Relaxed structures: ScGaAl

In ScGaAl, every Sc atom was replaced by Ti or Hf. Each began in the structure of ScGaAl, and the atoms and the lattice relaxed within its symmetry.

ScGaAl (P-6m2), relaxed in LDA (GPAW):
{"group": "P-6m2", "cell": {"a": 4.317, "c": 3.148}, "sites": [["Al", "1f", "2/3", "1/3", 0.5], ["Ga", "1d", "1/3", "2/3", 0.5], ["Sc", "1a", 0, 0, 0]]}

ScGaAl (P-6m2), relaxed in MS1 (VASP):
{"group": "P-6m2", "cell": {"a": 4.397, "c": 3.229}, "sites": [["Al", "1f", "2/3", "1/3", 0.5], ["Ga", "1d", "1/3", "2/3", 0.5], ["Sc", "1a", 0, 0, 0]]}

TiGaAl (P-6m2), unstable to distortion according to a learned potential, relaxed in PBEsol (our DFT code):
{"group": "P-6m2", "cell": {"a": 4.269, "c": 2.933}, "sites": [["Al", "1f", "2/3", "1/3", 0.5], ["Ga", "1d", "1/3", "2/3", 0.5], ["Ti", "1a", 0, 0, 0]]}

TiGaAl (P-6m2), unstable to distortion according to a learned potential, relaxed in LDA (GPAW):
{"group": "P-6m2", "cell": {"a": 4.259, "c": 2.883}, "sites": [["Al", "1f", "2/3", "1/3", 0.5], ["Ga", "1d", "1/3", "2/3", 0.5], ["Ti", "1a", 0, 0, 0]]}

TiGaAl (P-6m2), unstable to distortion according to a learned potential, relaxed in MS1 (VASP):
{"group": "P-6m2", "cell": {"a": 4.315, "c": 2.935}, "sites": [["Al", "1f", "2/3", "1/3", 0.5], ["Ga", "1d", "1/3", "2/3", 0.5], ["Ti", "1a", 0, 0, 0]]}

HfGaAl (P-6m2), unstable to distortion according to a learned potential, relaxed in r2SCAN (our DFT code):
{"group": "P-6m2", "cell": {"a": 4.334, "c": 3.16}, "sites": [["Al", "1f", "2/3", "1/3", 0.5], ["Ga", "1d", "1/3", "2/3", 0.5], ["Hf", "1a", 0, 0, 0]]}

HfGaAl (P-6m2), unstable to distortion according to a learned potential, relaxed in PBEsol (our DFT code):
{"group": "P-6m2", "cell": {"a": 4.332, "c": 3.126}, "sites": [["Al", "1f", "2/3", "1/3", 0.5], ["Ga", "1d", "1/3", "2/3", 0.5], ["Hf", "1a", 0, 0, 0]]}

HfGaAl (P-6m2), unstable to distortion according to a learned potential, relaxed in LDA (GPAW):
{"group": "P-6m2", "cell": {"a": 4.309, "c": 3.097}, "sites": [["Al", "1f", "2/3", "1/3", 0.5], ["Ga", "1d", "1/3", "2/3", 0.5], ["Hf", "1a", 0, 0, 0]]}

HfGaAl (P-6m2), unstable to distortion according to a learned potential, relaxed in MS1 (VASP):
{"group": "P-6m2", "cell": {"a": 4.362, "c": 3.116}, "sites": [["Al", "1f", "2/3", "1/3", 0.5], ["Ga", "1d", "1/3", "2/3", 0.5], ["Hf", "1a", 0, 0, 0]]}

TiGaAl (P-6m2), held on the lattice of ScGaAl, relaxed in r2SCAN (our DFT code):
{"group": "P-6m2", "cell": {"a": 4.355, "c": 3.233}, "sites": [["Al", "1f", "2/3", "1/3", 0.5], ["Ga", "1d", "1/3", "2/3", 0.5], ["Ti", "1a", 0, 0, 0]]}

TiGaAl (P-6m2), held on the lattice of ScGaAl, relaxed in PBEsol (our DFT code):
{"group": "P-6m2", "cell": {"a": 4.349, "c": 3.181}, "sites": [["Al", "1f", "2/3", "1/3", 0.5], ["Ga", "1d", "1/3", "2/3", 0.5], ["Ti", "1a", 0, 0, 0]]}

TiGaAl (P-6m2), held on the lattice of ScGaAl, relaxed in LDA (GPAW):
{"group": "P-6m2", "cell": {"a": 4.317, "c": 3.148}, "sites": [["Al", "1f", "2/3", "1/3", 0.5], ["Ga", "1d", "1/3", "2/3", 0.5], ["Ti", "1a", 0, 0, 0]]}

TiGaAl (P-6m2), held on the lattice of ScGaAl, relaxed in MS1 (VASP):
{"group": "P-6m2", "cell": {"a": 4.397, "c": 3.23}, "sites": [["Al", "1f", "2/3", "1/3", 0.5], ["Ga", "1d", "1/3", "2/3", 0.5], ["Ti", "1a", 0, 0, 0]]}
